Relaxed structures: Sn2S3Se

A uniaxial stress strained Sn2S3Se along [010]. Positive strain is tensile. Indices refer to the conventional cell of the ordered crystal (Pmc21). On the hexagonal axes of the simpler crystal in which S and Se aren't told apart, [010] is of the type <10-10>. The atoms and the rest of the lattice relaxed, so that the only stress is the imposed one.

Sn2S3Se (Pmc21), -2% uniaxial strain along [010], relaxed in PBE+D3(BJ) (VASP):
{"group": "Pmc2_1", "cell": {"a": 3.729, "b": 6.288, "c": 11.886}, "sites": [["S", "2a", 0, 0.003, 0.0015], ["S", "2a", 0, 0.336, 0.7532], ["S", "2b", 0.5, 0.496, 0.5021], ["Se", "2b", 0.5, 0.1653, 0.2392], ["Sn", "2a", 0, 0.3319, 0.3773], ["Sn", "2b", 0.5, 0.1712, 0.8767]]}

Sn2S3Se (Pmc21), -1% uniaxial strain along [010], relaxed in PBE+D3(BJ) (VASP):
{"group": "Pmc2_1", "cell": {"a": 3.719, "b": 6.352, "c": 11.853}, "sites": [["S", "2a", 0, 0.001, 0.0014], ["S", "2a", 0, 0.335, 0.7532], ["S", "2b", 0.5, 0.4982, 0.5021], ["Se", "2b", 0.5, 0.1664, 0.2393], ["Sn", "2a", 0, 0.3337, 0.3773], ["Sn", "2b", 0.5, 0.1696, 0.8766]]}

Sn2S3Se (Pmc21), +1% uniaxial strain along [010], relaxed in PBE+D3(BJ) (VASP):
{"group": "Pmc2_1", "cell": {"a": 3.702, "b": 6.48, "c": 11.781}, "sites": [["S", "2a", 0, 0.0013, 0.5012], ["S", "2a", 0, 0.3338, 0.7533], ["S", "2b", 0.5, 0.4993, 0.0022], ["Se", "2b", 0.5, 0.1676, 0.2394], ["Sn", "2a", 0, 0.336, 0.3774], ["Sn", "2b", 0.5, 0.1678, 0.8765]]}

Sn2S3Se (Pmc21), +2% uniaxial strain along [010], relaxed in PBE+D3(BJ) (VASP):
{"group": "Pmc2_1", "cell": {"a": 3.695, "b": 6.544, "c": 11.741}, "sites": [["S", "2a", 0, 0.0022, 0.5012], ["S", "2a", 0, 0.3331, 0.7532], ["S", "2b", 0.5, 0.4983, 0.0023], ["Se", "2b", 0.5, 0.1683, 0.2395], ["Sn", "2a", 0, 0.3371, 0.3775], ["Sn", "2b", 0.5, 0.1669, 0.8764]]}

Sn2S3Se (Pmc21), +2% uniaxial strain along [010], other dimensions held, relaxed in PBE+D3(BJ) (VASP):
{"group": "Pmc2_1", "cell": {"a": 3.71, "b": 6.544, "c": 11.82}, "sites": [["S", "2a", 0, 0.0015, 0.5002], ["S", "2a", 0, 0.3335, 0.7542], ["S", "2b", 0.5, 0.499, 0.0013], ["Se", "2b", 0.5, 0.1678, 0.2404], ["Sn", "2a", 0, 0.3365, 0.3774], ["Sn", "2b", 0.5, 0.1675, 0.8765]]}
